Relaxed structures: CoSb2O6

Films of CoSb2O6 with (100) faces were cut to different thicknesses. Each has the bulk's composition, and bare surfaces. The in-plane lattice was held at the bulk's, and all atoms relaxed.

CoSb2O6 (P42/mnm), spin-polarized, relaxed in PBEsol (VASP):
{"group": "P4_2/mnm", "cell": {"a": 4.66, "c": 9.378}, "sites": [["Co", "2a", 0, 0, 0], ["O", "4f", 0.1952, 0.8048, 0.5], ["O", "8j", 0.1951, 0.8049, 0.1686], ["Sb", "4e", 0, 0, 0.3326]]}

The (100) surface of CoSb2O6 (P42/mnm), 4.7 Å film, spin-polarized, relaxed in PBEsol (VASP):
18
Lattice="4.6597 0 0 0 9.3781 0 0 0 17.1492" pbc="T T F"
O 3.793 4.689 6.406
O 3.843 1.532 6.458
O 3.843 7.846 6.458
Co 4.455 0 7.433
Sb 4.505 3.091 7.399
Sb 4.505 6.287 7.399
O 1.006 1.552 8.177
O 1.001 4.689 8.169
O 1.006 7.826 8.177
O 3.331 0 8.98
O 3.336 3.137 8.972
O 3.336 6.241 8.972
Co 2.125 4.689 9.716
Sb 2.175 1.598 9.75
Sb 2.175 7.78 9.75
O 1.464 0 10.743
O 1.513 3.157 10.691
O 1.513 6.221 10.691

The (100) surface of CoSb2O6 (P42/mnm), 7.0 Å film, spin-polarized, relaxed in PBEsol (VASP):
27
Lattice="4.6597 0 0 0 9.3781 0 0 0 19.479" pbc="T T F"
O 3.988 1.557 6.408
O 3.881 4.689 6.418
O 3.988 7.821 6.408
Co 4.577 0 7.381
Sb 4.601 3.095 7.404
Sb 4.601 6.283 7.404
O 1.046 1.562 8.228
O 1.051 4.689 8.212
O 1.046 7.816 8.228
O 3.297 0 8.862
O 3.309 3.112 8.899
O 3.309 6.266 8.899
Sb 2.33 1.563 9.739
Co 2.33 4.689 9.739
Sb 2.33 7.815 9.739
O 1.363 0 10.617
O 1.351 3.112 10.58
O 1.351 6.266 10.58
O 3.613 1.562 11.251
O 3.609 4.689 11.266
O 3.613 7.816 11.251
Co 0.083 0 12.098
Sb 0.059 3.095 12.075
Sb 0.059 6.283 12.075
O 0.671 1.557 13.071
O 0.779 4.689 13.061
O 0.671 7.821 13.071

The (100) surface of CoSb2O6 (P42/mnm), 9.3 Å film, spin-polarized, relaxed in PBEsol (VASP):
36
Lattice="4.6597 0 0 0 9.3781 0 0 0 21.8088" pbc="T T F"
O 3.95 1.546 6.398
O 3.83 4.689 6.411
O 3.95 7.832 6.398
Co 4.529 0 7.39
Sb 4.548 3.089 7.395
Sb 4.548 6.289 7.395
O 0.985 1.558 8.245
O 0.99 4.689 8.212
O 0.985 7.82 8.245
O 3.249 0 8.868
O 3.243 3.105 8.875
O 3.243 6.273 8.875
Sb 2.282 1.562 9.747
Co 2.249 4.689 9.705
Sb 2.282 7.816 9.747
O 1.349 3.111 10.615
O 1.349 6.267 10.615
O 1.363 0 10.652
O 3.679 1.578 11.194
O 3.693 4.689 11.157
O 3.679 7.8 11.194
Co 4.579 0 12.104
Sb 4.612 3.127 12.062
Sb 4.612 6.251 12.062
O 0.913 1.584 12.933
O 0.919 4.689 12.941
O 0.913 7.794 12.933
O 3.32 0 13.596
O 3.315 3.131 13.564
O 3.315 6.247 13.564
Sb 2.218 1.6 14.413
Co 2.199 4.689 14.418
Sb 2.218 7.779 14.413
O 1.501 0 15.397
O 1.621 3.143 15.411
O 1.621 6.235 15.411
